Relaxed structures: InGaSeTe

In InGaSeTe, one Te atom in 8 was replaced by P or As. All runs used one cell of 32 atoms, in which the atoms and the lattice relaxed.

InGaSeTe (P-6m2), relaxed in PBE+D3(BJ) (VASP):
{"group": "P-6m2", "cell": {"a": 4.056, "c": 16.814}, "sites": [["Ga", "2g", 0, 0, 0.0724], ["In", "2i", "2/3", "1/3", 0.4169], ["Se", "2g", 0, 0, 0.3409], ["Te", "2i", "2/3", "1/3", 0.1491]]}

P substituting for Te in InGaSeTe (P-6m2), 1 in 8, spin-polarized, relaxed in PBE+D3(BJ) (VASP):
{"group": "P3m1", "cell": {"a": 8.088, "c": 16.509}, "sites": [["Ga", "1b", "1/3", "2/3", 0.0719], ["Ga", "1b", "1/3", "2/3", 0.9241], ["Ga", "3d", 0.3018, 0.1509, 0.9203], ["Ga", "3d", 0.3301, 0.165, 0.0689], ["In", "1a", 0, 0, 0.4178], ["In", "1a", 0, 0, 0.587], ["In", "3d", 0.5001, 0.0002, 0.4174], ["In", "3d", 0.5004, 0.0007, 0.5867], ["P", "1a", 0, 0, 0.8569], ["Se", "1b", "1/3", "2/3", 0.3396], ["Se", "1b", "1/3", "2/3", 0.6634], ["Se", "3d", 0.3328, 0.1664, 0.6643], ["Se", "3d", 0.333, 0.1665, 0.3397], ["Te", "1a", 0, 0, 0.1504], ["Te", "3d", 0.5011, 0.0023, 0.1471], ["Te", "3d", 0.5013, 0.0026, 0.8519]]}

As substituting for Te in InGaSeTe (P-6m2), 1 in 8, spin-polarized, relaxed in PBE+D3(BJ) (VASP):
{"group": "P3m1", "cell": {"a": 8.112, "c": 16.512}, "sites": [["As", "1a", 0, 0, 0.8506], ["Ga", "1b", "1/3", "2/3", 0.0723], ["Ga", "1b", "1/3", "2/3", 0.9244], ["Ga", "3d", 0.307, 0.1535, 0.921], ["Ga", "3d", 0.3309, 0.1654, 0.0697], ["In", "1a", 0, 0, 0.4174], ["In", "1a", 0, 0, 0.5867], ["In", "3d", 0.5001, 0.0003, 0.4173], ["In", "3d", 0.5003, 0.0005, 0.5867], ["Se", "1b", "1/3", "2/3", 0.3401], ["Se", "1b", "1/3", "2/3", 0.6631], ["Se", "3d", 0.3327, 0.1663, 0.6638], ["Se", "3d", 0.3332, 0.1666, 0.34], ["Te", "1a", 0, 0, 0.1501], ["Te", "3d", 0.5009, 0.0019, 0.1476], ["Te", "3d", 0.5013, 0.0026, 0.8524]]}
